Relaxed structures: BaPbZr2O6

One point defect at a time was put into BaPbZr2O6: O vacancy (site 3 of 4); O vacancy (site 4 of 4); Ba interstitial. The perfect cell has 30 atoms. Its lattice was held, and the atoms relaxed.

A neutral O vacancy (site 3 of 4) in BaPbZr2O6 (Amm2), 30-atom cell, relaxed in PBEsol (VASP):
{"group": "C2", "cell": {"a": 11.802, "b": 8.378, "c": 9.344, "beta": 108.7}, "sites": [["Ba", "2b", 0, 0.6548, 0.5], ["Ba", "4c", 0.1691, 0.1652, 0.1717], ["O", "2a", 0, 0.4263, 0], ["O", "4c", 0.0704, 0.1521, 0.8601], ["O", "4c", 0.0799, 0.3876, 0.3401], ["O", "4c", 0.089, 0.6529, 0.8202], ["O", "4c", 0.0903, 0.8996, 0.3084], ["O", "4c", 0.1535, 0.3878, 0.6555], ["O", "4c", 0.1589, 0.9014, 0.6555], ["O", "4c", 0.2384, 0.8954, 0.0136], ["O", "4c", 0.2428, 0.6515, 0.5137], ["Pb", "2b", 0, 0.2092, 0.5], ["Pb", "4c", 0.1306, 0.699, 0.1319], ["Zr", "4c", 0.0846, 0.4077, 0.8357], ["Zr", "4c", 0.0897, 0.9191, 0.8204], ["Zr", "4c", 0.2491, 0.9099, 0.4967]]}

A neutral O vacancy (site 4 of 4) in BaPbZr2O6 (Amm2), 30-atom cell, relaxed in PBEsol (VASP):
{"group": "C2", "cell": {"a": 11.802, "b": 8.378, "c": 9.344, "beta": 108.7}, "sites": [["Ba", "2b", 0, 0.6613, 0.5], ["Ba", "4c", 0.1691, 0.1509, 0.1717], ["O", "2a", 0, 0.8899, 0], ["O", "4c", 0.0704, 0.1641, 0.8601], ["O", "4c", 0.0799, 0.9285, 0.3401], ["O", "4c", 0.089, 0.6632, 0.8202], ["O", "4c", 0.0903, 0.4165, 0.3084], ["O", "4c", 0.1535, 0.9283, 0.6555], ["O", "4c", 0.1589, 0.4147, 0.6556], ["O", "4c", 0.2384, 0.4207, 0.0137], ["O", "4c", 0.2428, 0.6646, 0.5137], ["Pb", "2b", 0, 0.1069, 0.5], ["Pb", "4c", 0.1306, 0.6171, 0.1319], ["Zr", "4c", 0.0846, 0.9084, 0.8357], ["Zr", "4c", 0.0897, 0.3971, 0.8204], ["Zr", "4c", 0.2491, 0.4062, 0.4967]]}

A neutral Ba interstitial in BaPbZr2O6 (Amm2), 30-atom cell, relaxed in PBEsol (VASP):
{"group": "C2/m", "cell": {"a": 11.802, "b": 8.378, "c": 9.344, "beta": 108.7}, "sites": [["Ba", "2a", 0, 0, 0], ["Ba", "2b", 0, 0.5, 0], ["Ba", "4i", 0.1667, 0.5, 0.6625], ["O", "4f", 0.25, 0.25, 0.5], ["O", "4h", 0, 0.2915, 0.5], ["O", "4i", 0.0763, 0.5, 0.3122], ["O", "4i", 0.0998, 0, 0.3104], ["O", "4i", 0.2378, 0.5, 0.9676], ["O", "8j", 0.0908, 0.2289, 0.8225], ["O", "8j", 0.1497, 0.2526, 0.1492], ["Pb", "2c", 0, 0, 0.5], ["Pb", "4i", 0.2193, 0, 0.7362], ["Zr", "4e", 0.25, 0.25, 0], ["Zr", "8j", 0.0835, 0.252, 0.33]]}
